Rb2Mn3GeF12 (R-3m)

The starting structure is that of Cs2Cu3SnF12 (R-3m), with Cu replaced by Mn, Sn replaced by Ge, and Cs replaced by Rb.

Method
VASP relaxed the atoms and the lattice in PBE+U, with PBE PAW potentials (F, Mn_pv, Ge_d, Rb_sv), a 520 eV cutoff, Gaussian smearing of 0.05 eV, U = 3.9 eV on Mn d and 4×4×4 k-points along the computed cell's own vectors. r2SCAN was run once at that geometry, with no U, from the same starting spins. The spins are collinear and spin–orbit coupling is left out, so no moment has an orbital part. An atom's moment is the part within a sphere round it, so the atoms' moments needn't add up to the cell's. In a test, such moments on V to Ni lay typically 0.2 to 0.4 μB from measured ordered moments. In a test, a search of spin orders like the one below ended with antiparallel spins for three in four known antiferromagnets, and with parallel ones for seven in eight ferromagnets.

Computing times, on virtual CPUs of a shared server
Method | k-points | Work | Runs | Total CPU time
PBE+U (VASP) | 4×4×4 | 1 cell of 18 atoms, relaxed | 5 | 2.5 h
r2SCAN (VASP) | 4×4×4 | 1 cell of 18 atoms, fixed geometry | 1 | 83 min
A total includes any relaxation, mostly from another method's geometry, and further runs for band edges, spin states, other properties or references, whose cells and meshes can differ.

The PBE+U formation energy is against the pure elements, each relaxed by the same method but with no U on Mn. It includes the fitted corrections of Wang et al. (2021) that the Materials Project uses: −0.462 eV for each F and −1.668 eV for each Mn. In a test on known compounds, such values lay typically 0.05 eV per atom from measured enthalpies, and over 0.18 in one case of ten. It doesn't show whether the crystal is stable against other compounds.

Structure
The crystal is trigonal (R-3m). Its 18-atom cell in extended XYZ format, in Å:
18
Lattice="3.7743 2.1791 6.3784 -3.7743 2.1791 6.3784 0 -4.3582 6.3784" pbc="T T T"
F 1.535 0.886 5.784
F 0 -1.772 5.784
F -1.535 0.886 5.784
F -1.535 -0.886 13.351
F 0 1.772 13.351
F 1.535 -0.886 13.351
F -1.307 -0.755 8.53
F 0 1.51 8.53
F 1.307 -0.755 8.53
F 1.307 0.755 10.605
F 0 -1.51 10.605
F -1.307 0.755 10.605
Mn 0 2.179 6.378
Mn 1.887 -1.09 6.378
Mn -1.887 -1.09 6.378
Ge 0 0 9.568
Rb 0 0 2.008
Rb 0 0 17.127

Spin moments in μB, in the same order of atoms:
PBE+U: 0.04 0.00 0.00 0.04 0.00 0.00 −0.01 0.01 0.01 −0.01 0.01 0.01 4.67 4.67 −4.66 0.01 0.00 0.00
r2SCAN: 0.06 0.00 0.00 0.06 0.00 0.00 −0.01 0.02 0.02 −0.01 0.02 0.02 4.61 4.61 −4.60 0.01 0.00 0.00

Results
Net spin moment of the 18-atom cell: PBE+U gives 5.00 μB, r2SCAN gives 5.00 μB
Formation energy: PBE+U gives −2.966 eV/atom
Volume: PBE+U gives 17.49 Å³ per atom

In PBE+U the state given has antiparallel spins that don't cancel, and a gap at the computed k-points. Its spins started with sizes of 5 μB on Mn. The crystal was first relaxed from a start with parallel spins, and one other pattern of signs was then tried at that geometry. That lay 8 meV per atom of Mn below the first state, so it was relaxed in its turn and is the one given. The first had parallel spins, with a net moment of 15.00 μB for this cell. So small a difference leaves the true order open. The relaxation kept the symmetry of the atoms and their starting spins. Any distortions of under 0.02 Å were then averaged out.